Cubic ZnNi3S4 from first principles

This crystal was derived from CrNi3S4 (P-43m) by replacing Cr by Zn.

PBEsol: plane-wave DFT (VASP), gave the structure
PET-OMat-S: machine-learned potential, relaxed for itself
r2SCAN: meta-GGA DFT (VASP), relaxed for itself
TASK: meta-GGA DFT (VASP), at the PBEsol geometry

Computing times, on virtual CPUs of a shared Intel Xeon server
Method | k-points | One run
PBEsol (VASP) | 7×7×7 | not given
r2SCAN (VASP) | 7×7×7 | not given
TASK (VASP) | 7×7×7 | not given
HSEsol (VASP) | 4×4×4 | not given
PET-OMat-S | n/a | under 1 s on 1 CPU
PBEsol+DMFT (w2dynamics) | 10×10×10 | 5.4 min on 8 CPUs
One run is the wall time to compute the 8-atom cell from scratch, at fixed geometry with those k-points, plus any analysis of its bands, orbitals and charges, which differs between methods. DMFT's k-points and times are for primitive cells, which can have fewer atoms, and one run covers its bands and all the iterations of its loop.

The properties listed below are for a state with no moment on Ni. The formation energy's elemental references include the S8 molecule. TASK is a meta-GGA for band gaps, whose exchange depends strongly on the kinetic energy density, with LDA correlation. The density of states is a broadened average over interpolated bands, and can be 20% or more from the value at the Fermi level itself.

The crystal is cubic (P-43m). Its primitive cell in POSCAR format:
ZnNi3S4
1.0
5.0176 0 0
0 5.0176 0
0 0 5.0176
S Zn Ni
4 1 3
Direct
0.2334 0.2334 0.2334
0.2334 0.7666 0.7666
0.7666 0.7666 0.2334
0.7666 0.2334 0.7666
0.5 0.5 0.5
0 0.5 0.5
0.5 0 0.5
0.5 0.5 0

Formation energy (eV/atom): PBEsol gives −0.291, PET-OMat-S gives −0.240, r2SCAN gives −0.322
Volume per atom (Å³): PBEsol gives 15.79, PET-OMat-S gives 16.62, r2SCAN gives 16.60
Bulk modulus (GPa): PBEsol gives 52, PET-OMat-S gives 41
Density of states at E_F (states/eV per atom): PBEsol gives 0.86, r2SCAN gives 0.82, TASK gives 0.78
Shear modulus (GPa): PBEsol gives 24, PET-OMat-S gives 20
Debye temperature from elasticity (K): PBEsol gives 296, PET-OMat-S gives 268
Highest phonon at Γ (cm⁻¹): PBEsol gives 337, PET-OMat-S gives 327

It has no band gap in PBEsol, and the states at the Fermi level are mainly Ni d and S p. The hybrid HSE06 in the program VASP has no result, as it failed a test of convergence. Dynamical mean-field theory (PBEsol+DMFT in w2dynamics; U = 8.5 eV and J = 0.93 eV on Ni d; a static U of 3 eV on S p) describes the paramagnet at 600 K. Such results depend on U and J, and some true Mott insulators stay metals. The paramagnet is a Fermi liquid. It has a mass enhancement of 1.4 and no large unscreened d moment.

At 0 K, PBEsol finds no imaginary vibration at the zone centre.